Relaxed structures: MgZn4Te5

One point defect at a time was put into MgZn4Te5: Zn vacancy (site 1 of 4); Zn vacancy (site 3 of 4). The perfect cell has 30 atoms. Its lattice was held, and the atoms relaxed.

MgZn4Te5 (Cm), relaxed in PBEsol:
{"group": "Cm", "cell": {"a": 7.503, "b": 4.332, "c": 17.976, "beta": 98.0}, "sites": [["Mg", "2a", 0.3005, 0.5, 0.4016], ["Te", "2a", 0.0483, 0, 0.1453], ["Te", "2a", 0.1501, 0.5, 0.9498], ["Te", "2a", 0.2513, 0, 0.7544], ["Te", "2a", 0.3529, 0.5, 0.5584], ["Te", "2a", 0.4468, 0, 0.3406], ["Zn", "2a", 0.1006, 0.5, 0.8022], ["Zn", "2a", 0.2025, 0, 0.607], ["Zn", "2a", 0.3975, 0, 0.193], ["Zn", "2a", 0.4994, 0.5, 0.9977]]}

A neutral Zn vacancy (site 1 of 4) in MgZn4Te5 (Cm), 30-atom cell, relaxed in PBEsol:
29
Lattice="-6.4979 -3.7515 0 -6.4979 3.7515 0 2.166 1.2505 -17.8012" pbc="T T T"
Te -4.334 -2.502 -15.437
Te -6.499 1.249 -15.251
Te -2.168 1.25 -15.251
Zn -6.442 -1.285 -14.457
Zn -2.224 -1.284 -14.458
Zn -4.334 2.567 -14.457
Te -6.491 -1.26 -11.788
Te -2.176 -1.256 -11.789
Te -4.337 2.511 -11.788
Mg -8.661 -0.004 -10.685
Mg -4.334 0.004 -10.685
Mg -0.008 -0.005 -10.676
Te -8.661 -0.001 -7.85
Te -4.332 0.003 -7.85
Te -0.001 0 -7.837
Zn -4.327 -2.498 -6.958
Zn -6.497 1.246 -6.95
Zn -2.169 1.254 -6.95
Te -4.334 -2.502 -4.32
Te -2.164 1.249 -4.313
Te -6.498 1.253 -4.313
Zn -2.171 -1.253 -3.4
Zn -6.497 -1.246 -3.401
Zn -4.328 2.5 -3.401
Te -6.493 -1.382 -0.797
Te -2.05 -1.183 -0.796
Te -4.443 2.571 -0.797
Zn -8.658 0.001 -0.136
Zn -4.328 0.004 -0.136

A neutral Zn vacancy (site 3 of 4) in MgZn4Te5 (Cm), 30-atom cell, relaxed in PBEsol:
29
Lattice="-6.4979 -3.7515 0 -6.4979 3.7515 0 2.166 1.2505 -17.8012" pbc="T T T"
Te -10.828 1.248 -15.218
Te -2.168 1.249 -15.212
Te -6.499 1.253 -15.218
Zn -6.495 -1.249 -14.33
Zn -8.664 2.498 -14.322
Zn -4.334 2.502 -14.322
Te -6.501 -1.252 -11.702
Te -2.166 -1.247 -11.695
Te -4.329 2.499 -11.695
Mg -8.663 0.003 -10.532
Mg -4.336 -0.002 -10.53
Mg -6.495 3.751 -10.532
Te -8.662 -0.137 -7.745
Te -4.214 0.068 -7.743
Te -0.117 0.07 -7.745
Zn -10.827 1.251 -7.113
Zn -6.496 1.253 -7.113
Te -2.167 1.25 -4.553
Te -4.333 -2.502 -4.405
Te -6.499 1.25 -4.405
Zn -6.544 -1.277 -3.612
Zn -2.167 -1.198 -3.612
Zn -4.287 2.474 -3.612
Te -6.505 -1.254 -0.937
Te -2.167 -1.242 -0.936
Te -4.325 2.496 -0.936
Zn -8.664 0.002 -0.067
Zn -4.334 -0.001 -0.062
Zn -6.496 3.751 -0.067
